Relaxed structures: LiLaSb2

Films of LiLaSb2 with (100) faces were cut to different thicknesses. Each has the bulk's composition, and bare surfaces. Indices refer to the conventional cell of the ordered crystal (P4/nmm). The in-plane lattice was held at the bulk's, and all atoms relaxed.

The (100) surface of LiLaSb2 (P4/nmm), 4.3 Å film, relaxed in PBEsol (VASP):
8
Lattice="4.3399 0 0 0 10.8821 0 0 0 15.1676" pbc="T T F"
Sb 2.17 0.599 6.112
Li 0 10.023 6.059
Sb 0 5.854 6.715
La 0 2.585 6.976
La 2.17 8.297 8.192
Sb 2.17 5.028 8.453
Li 2.17 0.859 9.108
Sb 0 10.283 9.056

The (100) surface of LiLaSb2 (P4/nmm), 6.5 Å film, relaxed in PBEsol (VASP):
12
Lattice="4.3399 0 0 0 10.8821 0 0 0 17.3351" pbc="T T F"
Sb 0 5.649 6.412
La 2.17 7.95 6.541
Li 0 0.146 7.022
Sb 2.17 1.614 7.167
La 0 3.3 8.668
Sb 2.17 5.649 8.668
Sb 0 8.752 8.668
Li 2.17 10.327 8.668
Sb 2.17 1.614 10.168
Li 0 0.146 10.313
La 2.17 7.95 10.794
Sb 0 5.649 10.923

The (100) surface of LiLaSb2 (P4/nmm), 8.7 Å film, relaxed in PBEsol (VASP):
16
Lattice="4.3399 0 0 0 10.8821 0 0 0 19.5027" pbc="T T F"
Sb 2.17 1.221 6.5
Sb 0 5.644 6.574
La 2.17 8.248 6.796
Li 0 10.808 6.868
La 0 2.883 8.322
Sb 2.17 5.574 8.538
Li 2.17 10.774 8.847
Sb 0 8.949 8.902
Sb 2.17 1.933 10.601
Li 0 0.108 10.656
Sb 0 5.308 10.964
La 2.17 7.999 11.181
Li 2.17 0.074 12.634
La 0 2.634 12.706
Sb 2.17 5.238 12.929
Sb 0 9.662 13.003
